Relaxed structures: HgAl2S4

In HgAl2S4, one Hg atom in 4 was replaced by In, Tl or Bi. All runs used one cell of 28 atoms, in which the atoms and the lattice relaxed.

HgAl2S4 (I41/amd), relaxed in PBE (VASP):
{"group": "I4_1/amd", "origin": 2, "cell": {"a": 7.355, "c": 10.39}, "sites": [["Al", "8d", 0, 0, 0.5], ["Hg", "4a", 0, 0.25, 0.875], ["S", "16h", 0, 0.0309, 0.2654]]}

In substituting for Hg in HgAl2S4 (I41/amd), 1 in 4, relaxed in PBE (VASP):
{"group": "P-4m2", "cell": {"a": 7.397, "c": 10.38}, "sites": [["Al", "4j", 0, 0.2513, 0.3765], ["Al", "4k", 0.2535, 0.5, 0.1257], ["Hg", "1c", 0.5, 0.5, 0.5], ["Hg", "2g", 0, 0.5, 0.7483], ["In", "1a", 0, 0, 0], ["S", "4j", 0, 0.2169, 0.6105], ["S", "4j", 0, 0.2855, 0.1396], ["S", "4k", 0.218, 0.5, 0.3595], ["S", "4k", 0.2814, 0.5, 0.8903]]}

Tl substituting for Hg in HgAl2S4 (I41/amd), 1 in 4, spin-polarized, relaxed in PBE (VASP):
{"group": "P-4m2", "cell": {"a": 7.408, "c": 10.437}, "sites": [["Al", "4j", 0, 0.2521, 0.378], ["Al", "4k", 0.2536, 0.5, 0.1278], ["Hg", "1c", 0.5, 0.5, 0.5], ["Hg", "2g", 0, 0.5, 0.7483], ["S", "4j", 0, 0.217, 0.61], ["S", "4j", 0, 0.2908, 0.1456], ["S", "4k", 0.2194, 0.5, 0.3623], ["S", "4k", 0.2809, 0.5, 0.8908], ["Tl", "1a", 0, 0, 0]]}

Bi substituting for Hg in HgAl2S4 (I41/amd), 1 in 4, relaxed in PBE (VASP):
{"group": "P-4m2", "cell": {"a": 7.412, "c": 10.532}, "sites": [["Al", "4j", 0, 0.2537, 0.3801], ["Al", "4k", 0.2566, 0.5, 0.1292], ["Bi", "1a", 0, 0, 0], ["Hg", "1c", 0.5, 0.5, 0.5], ["Hg", "2g", 0, 0.5, 0.7472], ["S", "4j", 0, 0.2173, 0.6097], ["S", "4j", 0, 0.291, 0.1483], ["S", "4k", 0.2202, 0.5, 0.3609], ["S", "4k", 0.2792, 0.5, 0.8919]]}
